Relaxed structures: PuMo6Se8

One point defect at a time was put into PuMo6Se8: Se vacancy (3-fold site); Mo vacancy; Pu-on-Mo antisite. The perfect cell has 30 atoms. In each cell the atoms and the lattice relaxed.

PuMo6Se8 (R-3), spin-polarized, relaxed in PBEsol:
{"group": "R-3", "cell": {"a": 9.272, "c": 11.87}, "sites": [["Mo", "18f", 0.0189, 0.8442, 0.4052], ["Pu", "3a", 0, 0, 0], ["Se", "6c", 0, 0, 0.2394], ["Se", "18f", 0.01, 0.3789, 0.7522]]}

A neutral Se vacancy (3-fold site) in PuMo6Se8 (R-3), 30-atom cell, spin-polarized, relaxed in PBEsol:
{"group": "R3", "cell": {"a": 9.217, "c": 23.644}, "sites": [["Mo", "9b", 0.015, 0.842, 0.7979], ["Mo", "9b", 0.0194, 0.8438, 0.2973], ["Mo", "9b", 0.1684, 0.0196, 0.202], ["Mo", "9b", 0.1755, 0.0186, 0.7025], ["Pu", "3a", 0, 0, 0.0039], ["Pu", "3a", 0, 0, 0.4998], ["Se", "3a", 0, 0, 0.3803], ["Se", "3a", 0, 0, 0.6194], ["Se", "3a", 0, 0, 0.8818], ["Se", "9b", 0.0107, 0.3692, 0.123], ["Se", "9b", 0.0121, 0.379, 0.6234], ["Se", "9b", 0.0454, 0.7, 0.7101], ["Se", "9b", 0.0469, 0.7024, 0.2087]]}
